Crystal record: VIr4B2P (I4/mcm)

The starting structure is that of MnFe4B2P (I4/mcm), with Mn replaced by V, and Fe replaced by Ir.

VASP relaxed the atoms and the lattice in PBE, with PBE PAW potentials (B, P, V_pv, Ir), a 520 eV cutoff, Gaussian smearing of 0.1 eV and 6×6×6 k-points along the computed cell's own vectors. The spins are collinear and spin–orbit coupling is left out, so no moment has an orbital part. An atom's moment is the part within a sphere round it, so the atoms' moments needn't add up to the cell's. In a test, such moments on V to Ni lay typically 0.2 to 0.4 μB from measured ordered moments. In a test, a search of spin orders like the one below ended with antiparallel spins for three in four known antiferromagnets, and with parallel ones for seven in eight ferromagnets.

Computing times, on virtual CPUs of a shared Intel Xeon server
Method | k-points | Work | Runs | Total CPU time
PBE (VASP) | 6×6×6 | 1 cell of 16 atoms, relaxed | 7 | 89 min
A total includes any relaxation, mostly from another method's geometry, and further runs for band edges, spin states, other properties or references, whose cells and meshes can differ.

A machine-learned potential finds that the relaxed structure, once disturbed, distorts and gains about 61 meV per atom or more. The PBE formation energy is against the pure elements, each relaxed by the same method, and has no fitted corrections. In a test on known compounds, such values lay typically 0.05 eV per atom from measured enthalpies, and over 0.18 in one case of ten. It doesn't show whether the crystal is stable against other compounds.

Property | Method and value
Net spin moment of the 16-atom cell | PBE gives 2.19 μB
Formation energy | PBE gives −0.163 eV/atom
Volume | PBE gives 12.16 Å³ per atom

In PBE the state given has parallel spins, and no gap or one of under 0.1 eV. Its spins started with sizes of 2.5 μB on V. The crystal was first relaxed from a start with parallel spins, and one other pattern of signs was then tried at that geometry. The first state is the one given. The other had antiparallel spins that cancel, and lay 22 meV per atom of V above it. An order that wasn't tried may lie lower. The relaxation kept the symmetry of the atoms and their starting spins. Any distortions of under 0.02 Å were then averaged out.

The crystal is tetragonal (I4/mcm). Its 16-atom cell in fractional coordinates:
a, b, c = 6.716, 6.716, 6.716 Å; α, β, γ = 125.28°, 125.28°, 81.08°
B 0.8786 0.3786 0.2571
B 0.1214 0.6214 0.7429
B 0.3786 0.1214 0.5
B 0.6214 0.8786 0.5
P 0.25 0.25 0
P 0.75 0.75 0
V 0.5 0.5 0
V 0 0 0
Ir 0.54 0.04 0.842
Ir 0.1979 0.6979 0.158
Ir 0.04 0.1979 0.5
Ir 0.6979 0.54 0.5
Ir 0.46 0.96 0.158
Ir 0.8021 0.3021 0.842
Ir 0.96 0.8021 0.5
Ir 0.3021 0.46 0.5

Spin moments in μB, in the same order of atoms:
PBE: −0.01 −0.01 −0.01 −0.01 −0.02 −0.02 0.90 0.90 0.03 0.03 0.03 0.03 0.03 0.03 0.03 0.03